Relaxed structures: NaCu3O2

In NaCu3O2 at 2.5 GPa, every Na atom was replaced by Li, K or Au. Each began in the structure of NaCu3O2, and the atoms and the lattice relaxed at 2.5 GPa within its symmetry.

LiCu3O2 (R-3m), at 2.5 GPa, relaxed in PBEsol (VASP):
{"group": "R-3m", "cell": {"a": 5.882, "c": 7.289}, "sites": [["Cu", "9d", 0, 0.5, 0.5], ["Li", "3b", 0, 0, 0.5], ["O", "6c", 0, 0, 0.2552]]}

KCu3O2 (R-3m), at 2.5 GPa, relaxed in PBEsol (VASP):
{"group": "R-3m", "cell": {"a": 6.102, "c": 8.73}, "sites": [["Cu", "9d", 0, 0.5, 0.5], ["K", "3b", 0, 0, 0.5], ["O", "6c", 0, 0, 0.2138]]}

AuCu3O2 (R-3m), at 2.5 GPa, relaxed in PBEsol (VASP):
{"group": "R-3m", "cell": {"a": 5.977, "c": 7.84}, "sites": [["Au", "3b", 0, 0, 0.5], ["Cu", "9d", 0, 0.5, 0.5], ["O", "6c", 0, 0, 0.2414]]}
